Crystal record: AgSbO (Pnma)

This crystal was derived from AgSbS (Pnma) by replacing S by O.

We optimised the atoms and lattice with plane-wave r2SCAN in VASP, keeping the symmetry. For comparison we relaxed it with PBEsol (VASP).

Computing times, on virtual CPUs of a shared Intel Xeon server
Method | k-points | One run
r2SCAN (VASP) | 3×8×6 | 3.4 min on 4 CPUs
PBEsol (VASP) | 3×8×6 | 2.5 min on 2 CPUs
LAK (VASP) | 3×8×6 | 4.6 min on 4 CPUs
HSE06 (VASP) | 4×8×6 | 76 min on 16 CPUs
One run is the wall time to compute the 12-atom cell from scratch, at fixed geometry with those k-points, plus any analysis of its bands, orbitals and charges, which differs between methods. HSE06 (VASP) takes its exact exchange from every second k-point along each axis.

The density of states is a broadened average over interpolated bands, and can be 20% or more from the value at the Fermi level itself.

data_AgSbO
_symmetry_space_group_name_H-M 'Pnma'
_symmetry_Int_Tables_number 62
_cell_length_a 11.226
_cell_length_b 4.08
_cell_length_c 5.563
_cell_angle_alpha 90
_cell_angle_beta 90
_cell_angle_gamma 90
loop_
_atom_site_label
_atom_site_fract_x
_atom_site_fract_y
_atom_site_fract_z
O1 0.3342 0.25 0.2695
Ag1 0.1822 0.25 0.9883
Sb1 0.0036 0.25 0.3201

Formation energy (eV/atom): r2SCAN gives −0.342, PBEsol gives −0.266
Volume per atom (Å³): r2SCAN gives 21.24, PBEsol gives 20.44
Bulk modulus (GPa): r2SCAN gives 51, PBEsol gives 53
Density of states within 0.4 eV of E_F (states/eV per atom): r2SCAN gives 0.13, PBEsol gives 0.19
Shear modulus (GPa): r2SCAN gives 6, PBEsol gives 6
Debye temperature from elasticity (K): r2SCAN gives 114, PBEsol gives 118
Highest phonon at Γ (cm⁻¹): PBEsol gives 585

It has no band gap in r2SCAN, and the states at the Fermi level are mainly O p and Sb p. In Quantum ESPRESSO, PBEsol gives a formation energy of −0.222 eV/atom (while in VASP it gives −0.266 eV/atom). The machine-learned potential SevenNet-l3i5 has no result, as it relaxes the crystal to another structure.

At 0 K, PBEsol finds it unstable, with imaginary vibration at the zone centre (down to 34i cm⁻¹).